Mg3Pt3Cu2 (Immm)

Mg3Pt3Cu2 was modelled from Mg3Pt3Zn2 (Immm) by replacing Zn by Cu.

Method
VASP relaxed the cell in r2SCAN, with PBE PAW potentials (Mg, Cu, Pt), a 500 eV cutoff, Gaussian smearing of 0.1 eV. A copy was also relaxed with PBEsol (VASP) and the machine-learned potential PET-OMat-S.

Computing times, on virtual CPUs of a shared AMD EPYC server
Method | k-points | One run
r2SCAN (VASP) | 10×10×10 | 4.9 min on 8 CPUs
PBEsol (VASP) | 10×10×10 | 4 min on 2 CPUs
MS1 (VASP) | 10×10×10 | 5.8 min on 8 CPUs
PET-OMat-S | n/a | under 1 s on 1 CPU
One run is the wall time to compute the 8-atom cell from scratch, at fixed geometry with those k-points, plus any analysis of its bands, orbitals and charges, which differs between methods.

The density of states is a broadened average over interpolated bands, and can be 20% or more from the value at the Fermi level itself.

Structure
data_Mg3Pt3Cu2
_symmetry_space_group_name_H-M 'Immm'
_symmetry_Int_Tables_number 71
_cell_length_a 3.578
_cell_length_b 4.033
_cell_length_c 16.24
_cell_angle_alpha 90
_cell_angle_beta 90
_cell_angle_gamma 90
loop_
_atom_site_label
_atom_site_fract_x
_atom_site_fract_y
_atom_site_fract_z
Mg1 0 0 0
Mg2 0 0.5 0.1316
Cu1 0 0 0.2511
Pt1 0 0 0.5
Pt2 0.5 0 0.1315

Stability
At 0 K, PET-OMat-S finds no imaginary vibration in a supercell of 32 atoms.

Properties
Formation energy (eV/atom): r2SCAN gives −0.604, PBEsol gives −0.538, PET-OMat-S gives −0.568
Volume per atom (Å³): r2SCAN gives 14.65, PBEsol gives 14.53, PET-OMat-S gives 15.07
Bulk modulus (GPa): PET-OMat-S gives 123
Density of states at E_F (states/eV per atom): r2SCAN gives 0.35, PBEsol gives 0.40

It has no band gap in r2SCAN, and the states at the Fermi level are mainly Pt d and Cu d.